Crystal record: Al4GaN5 (I-4m2)

Al4GaN5 was derived from In4BN5 (I-4m2; itself made from InN by substitution) by replacing B by Ga, then replacing In by Al.

VASP relaxed the cell in r2SCAN, with PBE PAW potentials (N, Al, Ga_d), a 520 eV cutoff, Gaussian smearing of 0.02 eV. That geometry also served for the hybrid HSE06 (VASP). A copy was also relaxed with PBEsol (VASP).

Computing times, on virtual CPUs of a shared AMD EPYC server
Method | k-points | One run
r2SCAN (VASP) | 8×8×8 | 4.5 min on 1 CPU
PBEsol (VASP) | 8×8×8 | 2.4 min on 1 CPU
OFR2 (VASP) | 8×8×8 | 2.9 min on 1 CPU
HSE06 (VASP) | 5×5×5 | 8.2 min on 16 CPUs
HSE12 (VASP) | 5×5×5 | 8.9 min on 16 CPUs
One run is the wall time to compute the 10-atom cell from scratch, at fixed geometry with those k-points, plus any analysis of its bands, orbitals and charges, which differs between methods.

The crystal is tetragonal (I-4m2). Its primitive cell in fractional coordinates:
a, b, c = 3.11, 3.11, 11.189 Å; α, β, γ = 97.99°, 82.01°, 90°
Ga 0 0 0
N 0.9467 0.5533 0.1065
N 0.3488 0.1512 0.3025
N 0.75 0.75 0.5
N 0.1512 0.3488 0.6975
N 0.5533 0.9467 0.8935
Al 0.6019 0.3981 0.7961
Al 0.3981 0.6019 0.2039
Al 0.7994 0.2006 0.4012
Al 0.2006 0.7994 0.5988

At 0 K, PBEsol finds no imaginary vibration at the zone centre.

Property | Method and value
Band gap (eV) | r2SCAN gives 3.80, HSE06 gives 4.46, PBEsol gives 3.10
Formation energy (eV/atom) | r2SCAN gives −1.468, PBEsol gives −1.321
Volume per atom (Å³) | r2SCAN gives 10.61, PBEsol gives 10.66
Bulk modulus (GPa) | r2SCAN gives 209, PBEsol gives 199

In r2SCAN the gap is indirect; the valence edge is mainly N p; the conduction edge is mainly Al p and N s.